Relaxed structures: BaScTe3

In BaScTe3, one Sc atom in 6 was replaced by Ti, Y or Lu. All runs used one cell of 30 atoms, in which the atoms and the lattice relaxed.

BaScTe3 (P-1), relaxed in PBEsol:
{"group": "P-1", "cell": {"a": 6.003, "b": 7.858, "c": 8.379, "alpha": 104.43, "beta": 90.02, "gamma": 112.42}, "sites": [["Ba", "2i", 0.1137, 0.2272, 0.3426], ["Sc", "2i", 0.3437, 0.688, 0.0922], ["Te", "2i", 0.1467, 0.2931, 0.9313], ["Te", "2i", 0.3532, 0.7068, 0.4266], ["Te", "2i", 0.4488, 0.8978, 0.8291]]}

BaScTe3 (P-1), relaxed in HSE06 (doubtful: it relaxed to a cell whose proportions differ from the given one's by over 8%):
{"group": "P-1", "cell": {"a": 5.876, "b": 8.441, "c": 8.467, "alpha": 78.3, "beta": 69.71, "gamma": 90.0}, "sites": [["Ba", "2i", 0.1348, 0.3468, 0.7297], ["Sc", "2i", 0.3489, 0.0965, 0.3026], ["Te", "2i", 0.1679, 0.9461, 0.6637], ["Te", "2i", 0.3545, 0.4301, 0.2918], ["Te", "2i", 0.4606, 0.8341, 0.0792]]}

Y substituting for Sc in BaScTe3 (P-1), 1 in 6, relaxed in PBEsol:
30
Lattice="5.3691 -3.0063 7.8741 -1.9628 6.0141 8.1661 -7.3383 -9.0262 0.2936" pbc="T T T"
Sc -2.44 -2.978 0.841
Ba 0.856 0.019 2.805
Te -2.951 -2.948 3.575
Te 1.129 -3.055 4.568
Te -6.338 -5.928 4.917
Ba -3.024 -5.997 5.439
Ba -3.079 -0.002 5.498
Te -2.397 -9.011 6.788
Te -2.262 -3.002 6.753
Te -2.367 2.986 6.817
Sc 0.582 -3.012 7.278
Te 0.372 -6.009 7.506
Te 0.369 -0.009 7.483
Sc -6.854 -6.03 7.627
Te -7.17 -3.008 7.838
Te 3.141 -3.013 8.463
Sc 2.92 -0.036 8.707
Te -4.285 -6.077 8.832
Te -4.308 0.058 8.84
Y -4.463 -3.011 9.007
Te -1.563 -9.008 9.522
Te -1.458 -3.009 9.494
Te -1.546 2.993 9.552
Ba -0.896 -6.01 10.858
Ba -0.899 -0.022 10.891
Te 2.415 -0.096 11.434
Te -5.114 -2.985 11.842
Te -1.009 -3.043 12.773
Ba -4.834 -6.04 13.562
Sc -1.507 -2.996 15.496

Y substituting for Sc in BaScTe3 (P-1), 1 in 6, relaxed in HSE06 (doubtful: it relaxed to a cell whose proportions differ from the given one's by over 8%):
30
Lattice="6.1258 -2.9554 8.2212 -1.8476 5.9143 8.2595 -7.9734 -8.8697 0.0357" pbc="T T T"
Sc -2.591 -2.931 0.803
Ba -6.542 -8.863 2.925
Te -3.121 -2.943 3.559
Te 1.359 -2.972 4.689
Te -6.71 -5.883 4.751
Ba -3.38 -5.889 5.412
Ba -3.384 -0.005 5.404
Te -2.201 -8.835 6.887
Te -2.095 -2.943 6.858
Te -2.186 2.91 6.905
Sc 0.809 -2.955 7.431
Sc -7.252 -5.915 7.491
Te 0.937 -5.898 7.791
Te -7.231 -2.954 7.824
Te 0.946 -0.012 7.794
Te -4.647 -5.978 8.711
Te 3.407 -2.961 8.668
Te -4.659 0.069 8.699
Y -4.47 -2.954 9.043
Sc 3.546 -0.032 9.022
Te -1.512 -8.839 9.62
Te -1.424 -2.946 9.604
Te -1.521 2.922 9.64
Ba -0.324 -5.907 11.095
Ba -0.293 -0.005 11.118
Te 3.034 -0.026 11.78
Te -5.054 -2.945 11.919
Te -0.584 -2.964 12.958
Ba 2.851 2.939 13.644
Sc -1.137 -2.947 15.702

Lu substituting for Sc in BaScTe3 (P-1), 1 in 6, relaxed in PBEsol:
30
Lattice="5.3485 -3.0046 7.8717 -1.9543 6.0097 8.1615 -7.3083 -9.0192 0.2917" pbc="T T T"
Sc -2.441 -2.989 0.844
Ba 0.901 0.01 2.779
Te -2.956 -2.969 3.571
Te 1.083 -3.037 4.579
Te -6.305 -5.955 4.901
Ba -2.99 -6.004 5.428
Ba -3.018 -0.001 5.473
Te -2.377 -9.009 6.792
Te -2.3 -3.005 6.764
Te -2.361 2.991 6.809
Sc 0.548 -3.008 7.293
Te 0.354 -6.008 7.507
Te 0.352 -0.004 7.491
Sc -6.816 -6.019 7.616
Te -7.088 -3.006 7.826
Te 3.105 -3.009 8.484
Sc 2.903 -0.021 8.708
Te -4.25 -6.043 8.815
Te -4.264 0.029 8.828
Lu -4.434 -3.008 8.999
Te -1.55 -9.007 9.522
Te -1.484 -3.006 9.505
Te -1.539 2.994 9.541
Ba -0.922 -6.007 10.862
Ba -0.919 -0.014 10.888
Te 2.395 -0.056 11.433
Te -5.037 -2.998 11.794
Te -0.974 -3.028 12.765
Ba -4.849 -6.026 13.573
Sc -1.478 -2.997 15.485

Lu substituting for Sc in BaScTe3 (P-1), 1 in 6, relaxed in HSE06 (doubtful: it relaxed to a cell whose proportions differ from the given one's by over 8%):
30
Lattice="6.1386 -2.9487 8.2307 -1.8324 5.8999 8.2556 -7.9713 -8.8488 0.023" pbc="T T T"
Sc -2.589 -2.933 0.802
Ba -6.504 -8.846 2.901
Te -3.114 -2.941 3.557
Te -6.697 -5.883 4.731
Te 1.334 -2.961 4.694
Ba -3.368 -5.885 5.404
Ba -3.367 -0.002 5.398
Te -2.176 -8.828 6.885
Te -2.108 -2.941 6.865
Te -2.167 2.921 6.896
Sc 0.797 -2.948 7.44
Sc -7.232 -5.901 7.474
Te 0.952 -5.889 7.801
Te -7.146 -2.948 7.812
Te 0.961 -0.007 7.797
Te -4.629 -5.943 8.702
Te 3.395 -2.953 8.676
Te -4.634 0.046 8.692
Lu -4.441 -2.949 9.042
Sc 3.56 -0.022 9.03
Te -1.499 -8.828 9.619
Te -1.436 -2.941 9.61
Te -1.506 2.926 9.632
Ba -0.304 -5.895 11.105
Ba -0.28 -0.001 11.113
Te 3.046 -0.016 11.786
Te -5.007 -2.943 11.881
Te -0.554 -2.949 12.954
Ba 2.835 2.938 13.641
Sc -1.099 -2.94 15.699
